Crystal record: SrCuO6I (P-31c)

SrCuO6I was derived from SrCuO6I (P312) by rearranging the Cu and I atoms into a pattern of space group P-31c.

Structure relaxed by r2SCAN in the program VASP. Relaxed separately: the machine-learned potential MACE-MPA-0.

Computing times, on virtual CPUs of a shared Intel Xeon server
Method | k-points | One run
r2SCAN (VASP) | 8×8×3 | not given
r2SCAN (GPAW) | 8×8×3 | 32 min on 8 CPUs
mBEEF (VASP) | 8×8×3 | not given
MACE-MPA-0 | n/a | under 1 s on 1 CPU
PBEsol+DMFT (w2dynamics) | 8×8×4 | not given
One run is the wall time to compute the 18-atom cell from scratch, at fixed geometry with those k-points, plus any analysis of its bands, orbitals and charges, which differs between methods. DMFT's k-points and times are for primitive cells, which can have fewer atoms, and one run covers its bands and all the iterations of its loop.

The formation energy's elemental references include the I2 molecule. The density of states is a broadened average over interpolated bands, and can be 20% or more from the value at the Fermi level itself.

Formation energy (eV/atom): r2SCAN gives −1.203, MACE-MPA-0 gives −1.233
Volume per atom (Å³): r2SCAN gives 13.69, MACE-MPA-0 gives 14.25
Bulk modulus (GPa): MACE-MPA-0 gives 79
Density of states within 0.4 eV of E_F (states/eV per atom): r2SCAN gives 0.55

It has no band gap in r2SCAN, and the states at the Fermi level are mainly Cu d and O p. In GPAW, r2SCAN gives a formation energy of −0.984 eV/atom. Dynamical mean-field theory (PBEsol+DMFT in w2dynamics; U = 9.4 eV and J = 0.98 eV on Cu d; a static U of 3 eV on I p and 8 eV on O p) describes the paramagnet at 600 K. Such results depend on U and J, and a gap is typically 0.6 eV off. The paramagnet is an insulator, whose states are 31% Cu d just below the gap and 79% just above. It has a gap of about 2.5 eV and unscreened d moments of up to 1.6 μB.

At 0 K, MACE-MPA-0 finds no imaginary vibration in a supercell of 72 atoms.

The crystal is trigonal (P-31c). Its primitive cell in POSCAR format:
SrCuO6I
1.0
5.1446 0 0
-2.5723 4.4553 0
0 0 10.7474
O Cu I Sr
12 2 2 2
Direct
0.397 0.0317 0.3507
0.3797 0.9971 0.8507
0.9899 0.3869 0.3507
0.0245 0.4042 0.8507
0.6347 0.6246 0.3507
0.6174 0.6419 0.8507
0.9899 0.6246 0.1493
0.0245 0.6419 0.6493
0.6347 0.0317 0.1493
0.6174 0.9971 0.6493
0.397 0.3869 0.1493
0.3797 0.4042 0.6493
0.3405 0.6811 0.25
0.6739 0.3477 0.75
0.3405 0.6811 0.75
0.6739 0.3477 0.25
0.0072 0.0144 0
0.0072 0.0144 0.5